Relaxed structures: Ca2MgZn4Ge3

One point defect at a time was put into Ca2MgZn4Ge3: Ca vacancy; Mg-on-Ca antisite. The perfect cell has 30 atoms. Its lattice was held, and the atoms relaxed.

Ca2MgZn4Ge3 (P-4m2), relaxed in r2SCAN:
{"group": "P-4m2", "cell": {"a": 4.166, "c": 11.098}, "sites": [["Ca", "2g", 0, 0.5, 0.7366], ["Ge", "1b", 0.5, 0.5, 0], ["Ge", "2g", 0, 0.5, 0.3648], ["Mg", "1a", 0, 0, 0], ["Zn", "1c", 0.5, 0.5, 0.5], ["Zn", "1d", 0, 0, 0.5], ["Zn", "2g", 0, 0.5, 0.1448]]}

Ca2MgZn4Ge3 (P-4m2), relaxed in PBEsol:
{"group": "P-4m2", "cell": {"a": 4.135, "c": 11.069}, "sites": [["Ca", "2g", 0, 0.5, 0.736], ["Ge", "1b", 0.5, 0.5, 0], ["Ge", "2g", 0, 0.5, 0.3646], ["Mg", "1a", 0, 0, 0], ["Zn", "1c", 0.5, 0.5, 0.5], ["Zn", "1d", 0, 0, 0.5], ["Zn", "2g", 0, 0.5, 0.1452]]}

A neutral Ca vacancy in Ca2MgZn4Ge3 (P-4m2), 30-atom cell, relaxed in r2SCAN:
29
Lattice="4.1657 4.1657 0 -8.3314 4.1657 0 0 0 11.0975" pbc="T T T"
Mg 0.002 0.026 0.025
Mg -0.002 4.139 0.025
Ge -2.083 6.249 0.018
Zn -2.087 4.13 1.632
Zn -6.244 4.202 1.632
Zn 2.083 4.166 1.655
Ca -4.144 2.074 2.951
Ca -4.187 6.258 2.951
Ge -6.265 4.175 4.058
Ge -2.067 4.157 4.058
Ge 2.083 4.166 4.063
Zn -0.007 0.043 5.512
Zn -2.033 2.078 5.506
Zn 2.033 2.088 5.506
Zn 0.007 4.123 5.512
Zn -4.166 4.166 5.537
Zn -2.083 6.249 5.539
Ge 0.012 6.236 7.038
Ge -4.178 6.261 7.038
Ge 0 2.083 7.063
Ca -6.246 4.167 8.156
Ca -2.086 4.164 8.156
Ca 2.083 4.166 8.175
Zn 0 2.083 9.495
Zn 0.003 6.233 9.485
Zn -4.169 6.264 9.485
Ge -2.106 2.071 11.09
Mg -4.166 4.166 11.093
Ge -6.225 6.26 11.09

A neutral Ca vacancy in Ca2MgZn4Ge3 (P-4m2), 30-atom cell, relaxed in PBEsol:
29
Lattice="4.1352 4.1352 0 -8.2705 4.1352 0 0 0 11.0686" pbc="T T T"
Mg 0.004 0.023 0.023
Mg -0.004 4.113 0.023
Ge -2.068 6.203 0.019
Zn -2.073 4.1 1.63
Zn 2.068 4.135 1.649
Zn -6.198 4.17 1.63
Ca -4.117 2.062 2.948
Ca -4.153 6.209 2.948
Ge -2.044 4.12 4.044
Ge 2.068 4.135 4.047
Ge -6.226 4.151 4.044
Zn -0.009 0.035 5.507
Zn -2.027 2.06 5.502
Zn 2.027 2.075 5.502
Zn -4.135 4.135 5.519
Zn 0.009 4.1 5.507
Zn -2.068 6.203 5.522
Ge 0 2.068 7.047
Ge -4.145 6.213 7.022
Ge 0.01 6.193 7.022
Ca -6.2 4.137 8.13
Ca -2.07 4.133 8.13
Ca 2.068 4.135 8.152
Zn 0 2.068 9.465
Zn -4.136 6.218 9.454
Zn 0.001 6.187 9.454
Ge -2.09 2.055 11.059
Mg -4.135 4.135 11.062
Ge -6.18 6.216 11.059

A neutral Mg-on-Ca antisite in Ca2MgZn4Ge3 (P-4m2), 30-atom cell, relaxed in r2SCAN:
30
Lattice="4.1657 4.1657 0 -8.3314 4.1657 0 0 0 11.0975" pbc="T T T"
Mg -0.003 0.004 0.007
Mg -4.166 4.166 0.025
Mg 0.003 4.162 0.007
Ge -2.083 6.249 0.047
Zn -2.061 4.094 1.631
Zn -6.271 4.238 1.631
Zn 2.083 4.166 1.634
Mg 0 2.083 2.683
Ca -0.016 6.236 2.935
Ca -4.15 6.261 2.935
Ge -2.063 4.129 4.057
Ge -6.268 4.202 4.057
Ge 2.083 4.166 4.058
Zn -0.005 0.019 5.55
Zn 0.005 4.146 5.55
Zn -4.166 4.166 5.549
Zn -2.083 6.249 5.541
Zn -2.065 2.073 5.557
Zn 2.065 2.092 5.557
Ge 0 2.083 7.075
Ge -0.008 6.244 7.05
Ge -4.158 6.254 7.05
Ca -6.243 4.173 8.169
Ca -2.089 4.158 8.169
Ca 2.083 4.166 8.186
Zn 0 2.083 9.505
Zn -4.139 6.239 9.493
Zn -0.027 6.258 9.493
Ge -2.109 2.069 11.082
Ge -6.222 6.262 11.082

A neutral Mg-on-Ca antisite in Ca2MgZn4Ge3 (P-4m2), 30-atom cell, relaxed in PBEsol:
30
Lattice="4.1352 4.1352 0 -8.2705 4.1352 0 0 0 11.0686" pbc="T T T"
Mg 0 0.003 0.004
Mg -4.135 4.135 0.023
Mg 0 4.132 0.004
Ge -2.068 6.203 0.053
Zn -2.049 4.064 1.631
Zn 2.068 4.135 1.629
Zn -6.221 4.206 1.631
Mg 0 2.068 2.689
Ca -4.12 6.215 2.929
Ca -0.015 6.191 2.929
Ge -2.049 4.099 4.047
Ge 2.068 4.135 4.045
Ge -6.221 4.171 4.047
Zn -0.005 0.017 5.538
Zn -2.054 2.057 5.547
Zn 2.054 2.078 5.547
Zn -4.135 4.135 5.535
Zn 0.005 4.118 5.538
Zn -2.068 6.203 5.523
Ge -4.125 6.208 7.036
Ge -0.01 6.198 7.036
Ge 0 2.068 7.059
Ca -6.197 4.144 8.139
Ca -2.074 4.127 8.139
Ca 2.068 4.135 8.16
Zn 0 2.068 9.476
Zn -4.107 6.194 9.464
Zn -0.028 6.212 9.464
Ge -2.096 2.055 11.049
Ge -6.174 6.216 11.049
